Relaxed structures: Ta2Si

In Ta2Si, one Ta atom in 16 was replaced by Li, Co or Ir. All runs used one cell of 24 atoms, in which the atoms and the lattice relaxed.

Li substituting for Ta in Ta2Si (I4/mcm), 1 in 16, relaxed in r2SCAN:
{"group": "Imm2", "cell": {"a": 8.753, "b": 10.057, "c": 8.684}, "sites": [["Li", "2b", 0, 0.5, 0.3366], ["Si", "8e", 0.2475, 0.3757, 0.252], ["Si", "8e", 0.2495, 0.3748, 0.7494], ["Ta", "2a", 0, 0, 0.3357], ["Ta", "2a", 0, 0, 0.6639], ["Ta", "2b", 0, 0.5, 0.656], ["Ta", "4c", 0.1586, 0, 0.0027], ["Ta", "4c", 0.1632, 0.5, 0.9991], ["Ta", "4d", 0, 0.2509, 0.8354], ["Ta", "4d", 0, 0.2513, 0.1638], ["Ta", "8e", 0.1605, 0.2504, 0.5001]]}

Li substituting for Ta in Ta2Si (I4/mcm), 1 in 16, relaxed in PBEsol:
{"group": "Imm2", "cell": {"a": 8.705, "b": 10.033, "c": 8.642}, "sites": [["Li", "2b", 0, 0.5, 0.3367], ["Si", "8e", 0.2473, 0.376, 0.252], ["Si", "8e", 0.2496, 0.3748, 0.7494], ["Ta", "2a", 0, 0, 0.3364], ["Ta", "2a", 0, 0, 0.6633], ["Ta", "2b", 0, 0.5, 0.6558], ["Ta", "4c", 0.1582, 0, 0.0026], ["Ta", "4c", 0.1625, 0.5, 0.9989], ["Ta", "4d", 0, 0.2507, 0.8358], ["Ta", "4d", 0, 0.2512, 0.1632], ["Ta", "8e", 0.1602, 0.2502, 0.5002]]}

Co substituting for Ta in Ta2Si (I4/mcm), 1 in 16, relaxed in r2SCAN:
{"group": "Imm2", "cell": {"a": 8.67, "b": 10.05, "c": 8.674}, "sites": [["Co", "2b", 0, 0.5, 0.187], ["Si", "8e", 0.2419, 0.3771, 0.2453], ["Si", "8e", 0.249, 0.3747, 0.7499], ["Ta", "2a", 0, 0, 0.1614], ["Ta", "2a", 0, 0, 0.8312], ["Ta", "2b", 0, 0.5, 0.8546], ["Ta", "4c", 0.1608, 0, 0.497], ["Ta", "4c", 0.1621, 0.5, 0.502], ["Ta", "4d", 0, 0.2479, 0.3362], ["Ta", "4d", 0, 0.2517, 0.6646], ["Ta", "8e", 0.1626, 0.2481, 0.9964]]}

Co substituting for Ta in Ta2Si (I4/mcm), 1 in 16, relaxed in PBEsol:
{"group": "Imm2", "cell": {"a": 8.625, "b": 10.029, "c": 8.631}, "sites": [["Co", "2b", 0, 0.5, 0.1851], ["Si", "8e", 0.242, 0.3772, 0.2453], ["Si", "8e", 0.2488, 0.3747, 0.7499], ["Ta", "2a", 0, 0, 0.161], ["Ta", "2a", 0, 0, 0.8319], ["Ta", "2b", 0, 0.5, 0.8557], ["Ta", "4c", 0.1602, 0, 0.497], ["Ta", "4c", 0.1617, 0.5, 0.502], ["Ta", "4d", 0, 0.248, 0.3366], ["Ta", "4d", 0, 0.2514, 0.6641], ["Ta", "8e", 0.1621, 0.2481, 0.9965]]}

Ir substituting for Ta in Ta2Si (I4/mcm), 1 in 16, relaxed in r2SCAN:
{"group": "Imm2", "cell": {"a": 8.69, "b": 10.069, "c": 8.686}, "sites": [["Ir", "2b", 0, 0.5, 0.3225], ["Si", "8e", 0.2455, 0.3752, 0.2529], ["Si", "8e", 0.2491, 0.3749, 0.7499], ["Ta", "2a", 0, 0, 0.339], ["Ta", "2a", 0, 0, 0.6695], ["Ta", "2b", 0, 0.5, 0.6481], ["Ta", "4c", 0.1615, 0, 0.0024], ["Ta", "4c", 0.1627, 0.5, 0.9967], ["Ta", "4d", 0, 0.2455, 0.1635], ["Ta", "4d", 0, 0.2528, 0.836], ["Ta", "8e", 0.1631, 0.2482, 0.5031]]}

Ir substituting for Ta in Ta2Si (I4/mcm), 1 in 16, relaxed in PBEsol:
{"group": "Imm2", "cell": {"a": 8.648, "b": 10.047, "c": 8.644}, "sites": [["Ir", "2b", 0, 0.5, 0.3242], ["Si", "8e", 0.246, 0.3753, 0.2527], ["Si", "8e", 0.249, 0.3749, 0.75], ["Ta", "2a", 0, 0, 0.3392], ["Ta", "2a", 0, 0, 0.6684], ["Ta", "2b", 0, 0.5, 0.6477], ["Ta", "4c", 0.161, 0, 0.0024], ["Ta", "4c", 0.1623, 0.5, 0.9971], ["Ta", "4d", 0, 0.246, 0.1634], ["Ta", "4d", 0, 0.2526, 0.8366], ["Ta", "8e", 0.1625, 0.2485, 0.5027]]}
